Relaxed structures: Sn4S7Te

One point defect at a time was put into Sn4S7Te: S-on-Sn antisite (next to 5 S and 1 Te); Sn interstitial. The perfect cell has 24 atoms. Its lattice was held, and the atoms relaxed.

A neutral S-on-Sn antisite (next to 5 S and 1 Te) in Sn4S7Te (R3m), 24-atom cell, relaxed in PBEsol (VASP):
24
Lattice="-3.7581 -6.5092 0 7.5161 0 0 -3.7581 -2.1697 11.9324" pbc="T T T"
Sn 3.74 -2.18 0.805
Te -3.758 -6.509 1.877
S -0.016 -6.592 2.277
S -1.958 -3.227 2.277
S 1.932 -3.224 2.3
Sn 3.75 -4.318 3.758
Sn 1.893 -1.103 3.758
Sn 5.61 -1.1 3.763
S -1.933 -5.456 5.189
S 1.977 -5.471 5.246
S 3.763 -2.167 5.214
S 0.008 -2.062 5.246
Sn -3.674 -6.461 6.812
Te -0.139 -4.42 7.969
S -1.888 -7.562 8.24
S -5.546 -7.541 8.237
S -3.734 -4.363 8.24
Sn 2.046 -5.44 9.708
Sn 0.07 -2.017 9.708
S -1.669 -5.303 9.838
S -0.162 -6.358 11.072
S -1.829 -3.47 11.072
S 1.756 -3.326 11.196
S -3.998 -6.647 11.317

A neutral Sn interstitial in Sn4S7Te (R3m), 24-atom cell, relaxed in PBEsol (VASP):
{"group": "R3m", "cell": {"a": 7.516, "c": 35.797}, "sites": [["S", "3a", 0, 0, 0.188], ["S", "3a", 0, 0, 0.687], ["S", "9b", 0.0053, 0.5026, 0.4357], ["S", "9b", 0.0057, 0.5028, 0.9378], ["S", "9b", 0.1694, 0.3388, 0.02], ["S", "9b", 0.1707, 0.3414, 0.5186], ["Sn", "3a", 0, 0, 0.3155], ["Sn", "3a", 0, 0, 0.5623], ["Sn", "3a", 0, 0, 0.8071], ["Sn", "9b", 0.1677, 0.3353, 0.8953], ["Sn", "9b", 0.169, 0.338, 0.3947], ["Te", "3a", 0, 0, 0.4465], ["Te", "3a", 0, 0, 0.9485]]}
